Monoclinic Cu2WSe5 from first principles

Cu2WSe5 was modelled from Cu2WO5 (C2/m) by replacing O by Se.

How was it computed?
r2SCAN: meta-GGA DFT (VASP), gave the structure
PBEsol: plane-wave DFT (VASP), relaxed for itself

Computing times, on virtual CPUs of a shared Intel Xeon server
Method | k-points | One run
r2SCAN (VASP) | 5×5×4 | not given
r2SCAN (GPAW) | 5×5×4 | 44 min on 8 CPUs
PBEsol (VASP) | 5×5×4 | not given
HSE06 (VASP) | 3×3×2 | not given
PBEsol+DMFT (w2dynamics) | 6×6×6 | not given
One run is the wall time to compute the 16-atom cell from scratch, at fixed geometry with those k-points, plus any analysis of its bands, orbitals and charges, which differs between methods. DMFT's k-points and times are for primitive cells, which can have fewer atoms, and one run covers its bands and all the iterations of its loop.

The density of states is a broadened average over interpolated bands, and can be 20% or more from the value at the Fermi level itself.

Where are the atoms?
data_Cu2WSe5
_symmetry_space_group_name_H-M 'C2/m'
_symmetry_Int_Tables_number 12
_cell_length_a 12.179
_cell_length_b 7.581
_cell_length_c 10.25
_cell_angle_alpha 90
_cell_angle_beta 122.32
_cell_angle_gamma 90
loop_
_atom_site_label
_atom_site_fract_x
_atom_site_fract_y
_atom_site_fract_z
Se1 0.1463 0 0.0383
Se2 0.2735 0 0.4249
Se3 0.6661 0 0.1612
Se4 0.4474 0.2488 0.2651
Cu1 0.25 0.25 0
Cu2 0.0549 0 0.2102
W1 0.5816 0 0.3127

What does the calculation predict?
Property | r2SCAN | PBEsol
Formation energy (eV/atom) | −0.114 | −0.002
Volume per atom (Å³) | 24.99 | 23.54
Density of states within 0.4 eV of E_F (states/eV per atom) | 0.45 | 0.46

It has no band gap in r2SCAN, and the states at the Fermi level are mainly Se p and Cu d. Dynamical mean-field theory (PBEsol+DMFT in w2dynamics; U = 9.4 eV and J = 0.98 eV on Cu d; a static U of 3 eV on Se p) describes the paramagnet at 600 K. Such results depend on U and J, and some true Mott insulators stay metals. The paramagnet is a Fermi liquid. It has a mass enhancement of 1.0 and no large unscreened d moment.